Relaxed structures: AgCrS2

Biaxial strain was applied to AgCrS2 in the (0001) plane. Positive strain is tensile. The atoms and the rest of the lattice relaxed, so that the only stress is the imposed one.

AgCrS2 (R3m), -1.5% biaxial strain in the (0001) plane, spin-polarized, relaxed in PBEsol (VASP):
{"group": "R3m", "cell": {"a": 3.423, "c": 20.231}, "sites": [["Ag", "3a", 0, 0, 0.1543], ["Cr", "3a", 0, 0, 0.0008], ["S", "3a", 0, 0, 0.2721], ["S", "3a", 0, 0, 0.7341]]}

AgCrS2 (R3m), -3% biaxial strain in the (0001) plane, spin-polarized, relaxed in PBEsol (VASP):
{"group": "R3m", "cell": {"a": 3.371, "c": 20.48}, "sites": [["Ag", "3a", 0, 0, 0.8449], ["Cr", "3a", 0, 0, 0.9994], ["S", "3a", 0, 0, 0.2659], ["S", "3a", 0, 0, 0.7284]]}

AgCrS2 (R3m), -4.5% biaxial strain in the (0001) plane, spin-polarized, relaxed in PBEsol (VASP):
{"group": "R3m", "cell": {"a": 3.318, "c": 20.735}, "sites": [["Ag", "3a", 0, 0, 0.1558], ["Cr", "3a", 0, 0, 0.0005], ["S", "3a", 0, 0, 0.271], ["S", "3a", 0, 0, 0.7341]]}

AgCrS2 (R3m), -4.5% biaxial strain in the (0001) plane, other dimensions held, spin-polarized, relaxed in PBEsol (VASP):
{"group": "R3m", "cell": {"a": 3.318, "c": 19.988}, "sites": [["Ag", "3a", 0, 0, 0.1546], ["Cr", "3a", 0, 0, 0.0008], ["S", "3a", 0, 0, 0.2709], ["S", "3a", 0, 0, 0.7351]]}
